Relaxed structures: Sr3HfTiO7

Biaxial strain was applied to Sr3HfTiO7 in the (110) plane. Positive strain is tensile. The atoms and the rest of the lattice relaxed, so that the only stress is the imposed one.

Sr3HfTiO7 (I4mm), -2% biaxial strain in the (110) plane, relaxed in r2SCAN (VASP):
{"group": "Fmm2", "cell": {"a": 5.569, "b": 5.762, "c": 20.165}, "sites": [["Hf", "4a", 0, 0, 0.9017], ["O", "4a", 0, 0, 0.0041], ["O", "4a", 0, 0, 0.1939], ["O", "4a", 0, 0, 0.7999], ["O", "8b", 0.25, 0.25, 0.0973], ["O", "8b", 0.25, 0.25, 0.4035], ["Sr", "4a", 0, 0, 0.3125], ["Sr", "4a", 0, 0, 0.5046], ["Sr", "4a", 0, 0, 0.682], ["Ti", "4a", 0, 0, 0.0995]]}

Sr3HfTiO7 (I4mm), -2% biaxial strain in the (110) plane, relaxed in PBEsol (VASP):
{"group": "Fmm2", "cell": {"a": 5.552, "b": 5.748, "c": 20.036}, "sites": [["Hf", "4a", 0, 0, 0.9014], ["O", "4a", 0, 0, 0.0042], ["O", "4a", 0, 0, 0.1944], ["O", "4a", 0, 0, 0.7993], ["O", "8b", 0.25, 0.25, 0.0975], ["O", "8b", 0.25, 0.25, 0.4035], ["Sr", "4a", 0, 0, 0.3127], ["Sr", "4a", 0, 0, 0.5048], ["Sr", "4a", 0, 0, 0.6816], ["Ti", "4a", 0, 0, 0.0997]]}

Sr3HfTiO7 (I4mm), -1% biaxial strain in the (110) plane, relaxed in r2SCAN (VASP):
{"group": "Fmm2", "cell": {"a": 5.626, "b": 5.722, "c": 20.37}, "sites": [["Hf", "4a", 0, 0, 0.902], ["O", "4a", 0, 0, 0.0041], ["O", "4a", 0, 0, 0.1933], ["O", "4a", 0, 0, 0.8005], ["O", "8b", 0.25, 0.25, 0.0973], ["O", "8b", 0.25, 0.25, 0.4034], ["Sr", "4a", 0, 0, 0.3123], ["Sr", "4a", 0, 0, 0.5048], ["Sr", "4a", 0, 0, 0.6822], ["Ti", "4a", 0, 0, 0.0993]]}

Sr3HfTiO7 (I4mm), -1% biaxial strain in the (110) plane, relaxed in PBEsol (VASP):
{"group": "Fmm2", "cell": {"a": 5.609, "b": 5.706, "c": 20.24}, "sites": [["Hf", "4a", 0, 0, 0.9017], ["O", "4a", 0, 0, 0.0041], ["O", "4a", 0, 0, 0.1938], ["O", "4a", 0, 0, 0.7999], ["O", "8b", 0.25, 0.25, 0.0975], ["O", "8b", 0.25, 0.25, 0.4033], ["Sr", "4a", 0, 0, 0.3124], ["Sr", "4a", 0, 0, 0.505], ["Sr", "4a", 0, 0, 0.6819], ["Ti", "4a", 0, 0, 0.0996]]}

Sr3HfTiO7 (I4mm), +1% biaxial strain in the (110) plane, relaxed in r2SCAN (VASP):
{"group": "Fmm2", "cell": {"a": 5.644, "b": 5.739, "c": 20.782}, "sites": [["Hf", "4a", 0, 0, 0.0976], ["O", "4a", 0, 0, 0.1983], ["O", "4a", 0, 0, 0.808], ["O", "4a", 0, 0, 0.996], ["O", "8b", 0.25, 0.25, 0.0967], ["O", "8b", 0.25, 0.25, 0.4028], ["Sr", "4a", 0, 0, 0.3175], ["Sr", "4a", 0, 0, 0.4948], ["Sr", "4a", 0, 0, 0.6879], ["Ti", "4a", 0, 0, 0.9011]]}

Sr3HfTiO7 (I4mm), +1% biaxial strain in the (110) plane, relaxed in PBEsol (VASP):
{"group": "Fmm2", "cell": {"a": 5.626, "b": 5.722, "c": 20.649}, "sites": [["Hf", "4a", 0, 0, 0.0978], ["O", "4a", 0, 0, 0.199], ["O", "4a", 0, 0, 0.8076], ["O", "4a", 0, 0, 0.9959], ["O", "8b", 0.25, 0.25, 0.0968], ["O", "8b", 0.25, 0.25, 0.4026], ["Sr", "4a", 0, 0, 0.3176], ["Sr", "4a", 0, 0, 0.4945], ["Sr", "4a", 0, 0, 0.6878], ["Ti", "4a", 0, 0, 0.9008]]}

Sr3HfTiO7 (I4mm), +2% biaxial strain in the (110) plane, relaxed in r2SCAN (VASP):
{"group": "Fmm2", "cell": {"a": 5.608, "b": 5.796, "c": 20.988}, "sites": [["Hf", "4a", 0, 0, 0.0973], ["O", "4a", 0, 0, 0.1977], ["O", "4a", 0, 0, 0.8088], ["O", "4a", 0, 0, 0.996], ["O", "8b", 0.25, 0.25, 0.0967], ["O", "8b", 0.25, 0.25, 0.4029], ["Sr", "4a", 0, 0, 0.3174], ["Sr", "4a", 0, 0, 0.4946], ["Sr", "4a", 0, 0, 0.6878], ["Ti", "4a", 0, 0, 0.9013]]}

Sr3HfTiO7 (I4mm), +2% biaxial strain in the (110) plane, relaxed in PBEsol (VASP):
{"group": "Fmm2", "cell": {"a": 5.588, "b": 5.779, "c": 20.853}, "sites": [["Hf", "4a", 0, 0, 0.0976], ["O", "4a", 0, 0, 0.1984], ["O", "4a", 0, 0, 0.8083], ["O", "4a", 0, 0, 0.9959], ["O", "8b", 0.25, 0.25, 0.0969], ["O", "8b", 0.25, 0.25, 0.4027], ["Sr", "4a", 0, 0, 0.3175], ["Sr", "4a", 0, 0, 0.4943], ["Sr", "4a", 0, 0, 0.6878], ["Ti", "4a", 0, 0, 0.901]]}

Sr3HfTiO7 (I4mm), +2% biaxial strain in the (110) plane, other dimensions held, relaxed in r2SCAN (VASP):
{"group": "Fmm2", "cell": {"a": 5.682, "b": 5.796, "c": 20.988}, "sites": [["Hf", "4a", 0, 0, 0.0973], ["O", "4a", 0, 0, 0.1976], ["O", "4a", 0, 0, 0.809], ["O", "4a", 0, 0, 0.996], ["O", "8b", 0.25, 0.25, 0.0967], ["O", "8b", 0.25, 0.25, 0.4029], ["Sr", "4a", 0, 0, 0.3177], ["Sr", "4a", 0, 0, 0.4944], ["Sr", "4a", 0, 0, 0.6874], ["Ti", "4a", 0, 0, 0.9013]]}

Sr3HfTiO7 (I4mm), +2% biaxial strain in the (110) plane, other dimensions held, relaxed in PBEsol (VASP):
{"group": "Fmm2", "cell": {"a": 5.666, "b": 5.779, "c": 20.853}, "sites": [["Hf", "4a", 0, 0, 0.0976], ["O", "4a", 0, 0, 0.1983], ["O", "4a", 0, 0, 0.8085], ["O", "4a", 0, 0, 0.9959], ["O", "8b", 0.25, 0.25, 0.097], ["O", "8b", 0.25, 0.25, 0.4027], ["Sr", "4a", 0, 0, 0.3178], ["Sr", "4a", 0, 0, 0.4941], ["Sr", "4a", 0, 0, 0.6874], ["Ti", "4a", 0, 0, 0.9009]]}
